Ni3Zn3In2 (Pmm2)

This crystal was modelled from Ni3Zn3Sn2 (Pmm2; itself made from Cu3Sn by substitution) by replacing Sn by In.

Method
Structure relaxed by PBE in the program VASP. Relaxed separately: the machine-learned potential MACE-MPA-0.

Computing times, on virtual CPUs of a shared server
Method | k-points | One run
PBE (VASP) | 9×7×8 | 3.3 min on 4 CPUs
rSCAN (VASP) | 9×7×8 | 12 min on 8 CPUs
MACE-MPA-0 | n/a | under 1 s on 1 CPU
One run is the wall time to compute the 8-atom cell from scratch, at fixed geometry with those k-points, plus any analysis of its bands, orbitals and charges, which differs between methods.

The density of states is a broadened average over interpolated bands, and can be 20% or more from the value at the Fermi level itself. The properties listed below are for a state with no moment on Ni.

Structure
The crystal is orthorhombic (Pmm2). Its primitive cell in extended XYZ format, in Å:
8
Lattice="0 0 -4.3661 0 5.624 0 4.8499 0 0" pbc="T T T"
Ni 1.49 0 -2.183
Ni 0.697 4.27 0
Ni 0.697 1.354 0
Zn 4.179 4.305 -2.183
Zn 4.179 1.319 -2.183
Zn 3.503 2.812 0
In 1.653 2.812 -2.183
In 3 0 0

Properties
Property | PBE | MACE-MPA-0
Formation energy (eV/atom) | −0.043 | −0.048
Volume per atom (Å³) | 14.89 | 14.70
Bulk modulus (GPa) | n/a | 98
Density of states at E_F (states/eV per atom) | 0.53 | n/a

It has no band gap in PBE, and the states at the Fermi level are mainly Ni d.

Stability
At 0 K, MACE-MPA-0 finds no imaginary vibration in a supercell of 64 atoms.